Relaxed structures: InGaNSb

In InGaNSb, every Ga atom was replaced by B or Al. Each began in the structure of InGaNSb, and the atoms and the lattice relaxed within its symmetry.

InGaNSb (R3m), relaxed in PBE (VASP):
{"group": "R3m", "cell": {"a": 3.938, "c": 20.107}, "sites": [["Ga", "3a", 0, 0, 0.023], ["In", "3a", 0, 0, 0.481], ["N", "3a", 0, 0, 0.1199], ["Sb", "3a", 0, 0, 0.6262]]}

InGaNSb (R3m), relaxed in SCAN (VASP):
{"group": "R3m", "cell": {"a": 3.894, "c": 19.703}, "sites": [["Ga", "3a", 0, 0, 0.9781], ["In", "3a", 0, 0, 0.5183], ["N", "3a", 0, 0, 0.88], ["Sb", "3a", 0, 0, 0.3735]]}

InBNSb (R3m), relaxed in PBE (VASP):
{"group": "R3m", "cell": {"a": 3.669, "c": 18.326}, "sites": [["B", "3a", 0, 0, 0.9767], ["In", "3a", 0, 0, 0.5178], ["N", "3a", 0, 0, 0.894], ["Sb", "3a", 0, 0, 0.3615]]}

InBNSb (R3m), relaxed in SCAN (VASP):
{"group": "R3m", "cell": {"a": 3.635, "c": 18.097}, "sites": [["B", "3a", 0, 0, 0.0231], ["In", "3a", 0, 0, 0.4824], ["N", "3a", 0, 0, 0.1066], ["Sb", "3a", 0, 0, 0.6379]]}

InAlNSb (R3m), relaxed in PBE (VASP):
{"group": "R3m", "cell": {"a": 3.937, "c": 19.903}, "sites": [["Al", "3a", 0, 0, 0.0246], ["In", "3a", 0, 0, 0.4811], ["N", "3a", 0, 0, 0.1184], ["Sb", "3a", 0, 0, 0.6259]]}

InAlNSb (R3m), relaxed in SCAN (VASP):
{"group": "R3m", "cell": {"a": 3.903, "c": 19.559}, "sites": [["Al", "3a", 0, 0, 0.0238], ["In", "3a", 0, 0, 0.482], ["N", "3a", 0, 0, 0.1184], ["Sb", "3a", 0, 0, 0.6259]]}

InAlNSb (R3m), held on the lattice of InGaNSb, relaxed in PBE (VASP):
{"group": "R3m", "cell": {"a": 3.938, "c": 20.108}, "sites": [["Al", "3a", 0, 0, 0.975], ["In", "3a", 0, 0, 0.5189], ["N", "3a", 0, 0, 0.882], ["Sb", "3a", 0, 0, 0.3741]]}

InAlNSb (R3m), held on the lattice of InGaNSb, relaxed in SCAN (VASP):
{"group": "R3m", "cell": {"a": 3.895, "c": 19.711}, "sites": [["Al", "3a", 0, 0, 0.9759], ["In", "3a", 0, 0, 0.5179], ["N", "3a", 0, 0, 0.8819], ["Sb", "3a", 0, 0, 0.3743]]}
